Relaxed structures: Sc2LiAgSe4

In Sc2LiAgSe4, every Se atom was replaced by S or Te. Each began in the structure of Sc2LiAgSe4, and the atoms and the lattice relaxed within its symmetry.

Sc2LiAgS4 (Ima2), relaxed in PBEsol (VASP):
{"group": "Ima2", "cell": {"a": 8.806, "b": 8.781, "c": 7.515}, "sites": [["Ag", "4a", 0, 0, 0.5077], ["Li", "4a", 0, 0, 0.9908], ["S", "4b", 0.25, 0.0494, 0.8757], ["S", "4b", 0.25, 0.0504, 0.3547], ["S", "8c", 0.0496, 0.7434, 0.6349], ["Sc", "4b", 0.25, 0.2397, 0.6148], ["Sc", "4b", 0.25, 0.7432, 0.8866]]}

Sc2LiAgS4 (Ima2), relaxed in r2SCAN (VASP):
{"group": "Ima2", "cell": {"a": 8.921, "b": 8.91, "c": 7.588}, "sites": [["Ag", "4a", 0, 0, 0.5131], ["Li", "4a", 0, 0, 0.9891], ["S", "4b", 0.25, 0.0502, 0.8748], ["S", "4b", 0.25, 0.0523, 0.3622], ["S", "8c", 0.0511, 0.74, 0.6305], ["Sc", "4b", 0.25, 0.244, 0.619], ["Sc", "4b", 0.25, 0.7429, 0.8808]]}

Sc2LiAgTe4 (Ima2), relaxed in PBEsol (VASP):
{"group": "Ima2", "cell": {"a": 9.697, "b": 9.702, "c": 8.687}, "sites": [["Ag", "4a", 0, 0, 0.4946], ["Li", "4a", 0, 0, 0.0056], ["Sc", "4b", 0.25, 0.2313, 0.6017], ["Sc", "4b", 0.25, 0.7462, 0.8981], ["Te", "4b", 0.25, 0.0483, 0.3401], ["Te", "4b", 0.25, 0.0499, 0.8716], ["Te", "8c", 0.0484, 0.7461, 0.1441]]}

Sc2LiAgTe4 (Ima2), relaxed in r2SCAN (VASP):
{"group": "Ima2", "cell": {"a": 9.943, "b": 9.922, "c": 8.72}, "sites": [["Ag", "4a", 0, 0, 0.5026], ["Li", "4a", 0, 0, 0.9952], ["Sc", "4b", 0.25, 0.2394, 0.6107], ["Sc", "4b", 0.25, 0.7457, 0.8904], ["Te", "4b", 0.25, 0.0501, 0.8718], ["Te", "4b", 0.25, 0.0503, 0.3546], ["Te", "8c", 0.0499, 0.7483, 0.6374]]}

Sc2LiAgS4 (Ima2), held on the lattice of Sc2LiAgSe4, relaxed in HSE06 (VASP):
{"group": "Ima2", "cell": {"a": 9.303, "b": 9.279, "c": 7.952}, "sites": [["Ag", "4a", 0, 0, 0.518], ["Li", "4a", 0, 0, 0.9847], ["S", "4b", 0.25, 0.0561, 0.3726], ["S", "4b", 0.25, 0.0647, 0.8817], ["S", "8c", 0.0593, 0.7432, 0.6216], ["Sc", "4b", 0.25, 0.2463, 0.6244], ["Sc", "4b", 0.25, 0.7305, 0.8754]]}

Sc2LiAgS4 (Ima2), held on the lattice of Sc2LiAgSe4, relaxed in PBEsol (VASP):
{"group": "Ima2", "cell": {"a": 9.171, "b": 9.136, "c": 7.906}, "sites": [["Ag", "4a", 0, 0, 0.5111], ["Li", "4a", 0, 0, 0.9878], ["S", "4b", 0.25, 0.0539, 0.3668], ["S", "4b", 0.25, 0.0604, 0.8829], ["S", "8c", 0.0561, 0.7475, 0.6251], ["Sc", "4b", 0.25, 0.2411, 0.6207], ["Sc", "4b", 0.25, 0.7345, 0.8807]]}

Sc2LiAgS4 (Ima2), held on the lattice of Sc2LiAgSe4, relaxed in r2SCAN (VASP):
{"group": "Ima2", "cell": {"a": 9.313, "b": 9.288, "c": 7.965}, "sites": [["Ag", "4a", 0, 0, 0.5175], ["Li", "4a", 0, 0, 0.9847], ["S", "4b", 0.25, 0.0552, 0.3722], ["S", "4b", 0.25, 0.0631, 0.8816], ["S", "8c", 0.058, 0.7442, 0.6221], ["Sc", "4b", 0.25, 0.2454, 0.6241], ["Sc", "4b", 0.25, 0.7311, 0.8757]]}
